Relaxed structures: Sc2TiAs3

In Sc2TiAs3, every Ti atom was replaced by Zr, Nb or Hf. Each began in the structure of Sc2TiAs3, and the atoms and the lattice relaxed within its symmetry.

Sc2TiAs3 (I4/mmm), relaxed in PBEsol (VASP):
{"group": "I4/mmm", "cell": {"a": 3.761, "c": 15.902}, "sites": [["As", "2b", 0, 0, 0.5], ["As", "4e", 0, 0, 0.1624], ["Sc", "4e", 0, 0, 0.3326], ["Ti", "2a", 0, 0, 0]]}

Sc2TiAs3 (I4/mmm), relaxed in SCAN+rVV10 (VASP):
{"group": "I4/mmm", "cell": {"a": 3.786, "c": 16.007}, "sites": [["As", "2b", 0, 0, 0.5], ["As", "4e", 0, 0, 0.1625], ["Sc", "4e", 0, 0, 0.3335], ["Ti", "2a", 0, 0, 0]]}

Sc2ZrAs3 (I4/mmm), relaxed in PBEsol (VASP):
{"group": "I4/mmm", "cell": {"a": 3.826, "c": 16.208}, "sites": [["As", "2b", 0, 0, 0.5], ["As", "4e", 0, 0, 0.1669], ["Sc", "4e", 0, 0, 0.333], ["Zr", "2a", 0, 0, 0]]}

Sc2ZrAs3 (I4/mmm), relaxed in SCAN+rVV10 (VASP):
{"group": "I4/mmm", "cell": {"a": 3.852, "c": 16.331}, "sites": [["As", "2b", 0, 0, 0.5], ["As", "4e", 0, 0, 0.1666], ["Sc", "4e", 0, 0, 0.3328], ["Zr", "2a", 0, 0, 0]]}

Sc2NbAs3 (I4/mmm), unstable to distortion according to a learned potential, relaxed in PBEsol (VASP):
{"group": "I4/mmm", "cell": {"a": 3.765, "c": 15.997}, "sites": [["As", "2b", 0, 0, 0.5], ["As", "4e", 0, 0, 0.1649], ["Nb", "2a", 0, 0, 0], ["Sc", "4e", 0, 0, 0.3337]]}

Sc2HfAs3 (I4/mmm), relaxed in PBEsol (VASP):
{"group": "I4/mmm", "cell": {"a": 3.811, "c": 16.152}, "sites": [["As", "2b", 0, 0, 0.5], ["As", "4e", 0, 0, 0.1658], ["Hf", "2a", 0, 0, 0], ["Sc", "4e", 0, 0, 0.3325]]}

Sc2HfAs3 (I4/mmm), relaxed in SCAN+rVV10 (VASP):
{"group": "I4/mmm", "cell": {"a": 3.829, "c": 16.238}, "sites": [["As", "2b", 0, 0, 0.5], ["As", "4e", 0, 0, 0.165], ["Hf", "2a", 0, 0, 0], ["Sc", "4e", 0, 0, 0.3315]]}

Sc2ZrAs3 (I4/mmm), held on the lattice of Sc2TiAs3, relaxed in r2SCAN (VASP):
{"group": "I4/mmm", "cell": {"a": 3.804, "c": 16.082}, "sites": [["As", "2b", 0, 0, 0.5], ["As", "4e", 0, 0, 0.167], ["Sc", "4e", 0, 0, 0.3329], ["Zr", "2a", 0, 0, 0]]}

Sc2ZrAs3 (I4/mmm), held on the lattice of Sc2TiAs3, relaxed in PBEsol (VASP):
{"group": "I4/mmm", "cell": {"a": 3.761, "c": 15.902}, "sites": [["As", "2b", 0, 0, 0.5], ["As", "4e", 0, 0, 0.1674], ["Sc", "4e", 0, 0, 0.3332], ["Zr", "2a", 0, 0, 0]]}

Sc2ZrAs3 (I4/mmm), held on the lattice of Sc2TiAs3, relaxed in SCAN+rVV10 (VASP):
{"group": "I4/mmm", "cell": {"a": 3.786, "c": 16.01}, "sites": [["As", "2b", 0, 0, 0.5], ["As", "4e", 0, 0, 0.1672], ["Sc", "4e", 0, 0, 0.3337], ["Zr", "2a", 0, 0, 0]]}
